Relaxed structures: ZnSiN2

A uniaxial stress strained ZnSiN2 along [010]. Positive strain is tensile. Indices refer to the conventional cell of the ordered crystal (Pna21). The atoms and the rest of the lattice relaxed, so that the only stress is the imposed one.

ZnSiN2 (Pna21), -1% uniaxial strain along [010], relaxed in PBEsol (VASP):
{"group": "Pna2_1", "cell": {"a": 5.258, "b": 6.179, "c": 5.038}, "sites": [["N", "4a", 0.0576, 0.6007, 0.1477], ["N", "4a", 0.1079, 0.1501, 0.0911], ["Si", "4a", 0.0733, 0.6252, 0.4939], ["Zn", "4a", 0.0852, 0.1244, 0.4933]]}

ZnSiN2 (Pna21), -2% uniaxial strain along [010], relaxed in PBEsol (VASP):
{"group": "Pna2_1", "cell": {"a": 5.276, "b": 6.116, "c": 5.048}, "sites": [["N", "4a", 0.0586, 0.6013, 0.1483], ["N", "4a", 0.1091, 0.1495, 0.0914], ["Si", "4a", 0.0734, 0.6252, 0.4938], ["Zn", "4a", 0.0866, 0.1243, 0.4925]]}

ZnSiN2 (Pna21), -3% uniaxial strain along [010], relaxed in PBEsol (VASP):
{"group": "Pna2_1", "cell": {"a": 5.293, "b": 6.054, "c": 5.057}, "sites": [["N", "4a", 0.0595, 0.602, 0.1489], ["N", "4a", 0.1104, 0.1489, 0.0918], ["Si", "4a", 0.0733, 0.6253, 0.4937], ["Zn", "4a", 0.088, 0.1241, 0.4916]]}

ZnSiN2 (Pna21), -3% uniaxial strain along [010], other dimensions held, relaxed in PBEsol (VASP):
{"group": "Pna2_1", "cell": {"a": 5.24, "b": 6.054, "c": 5.029}, "sites": [["N", "4a", 0.0593, 0.602, 0.1485], ["N", "4a", 0.1087, 0.1488, 0.0923], ["Si", "4a", 0.0738, 0.6251, 0.4937], ["Zn", "4a", 0.0869, 0.1243, 0.4915]]}
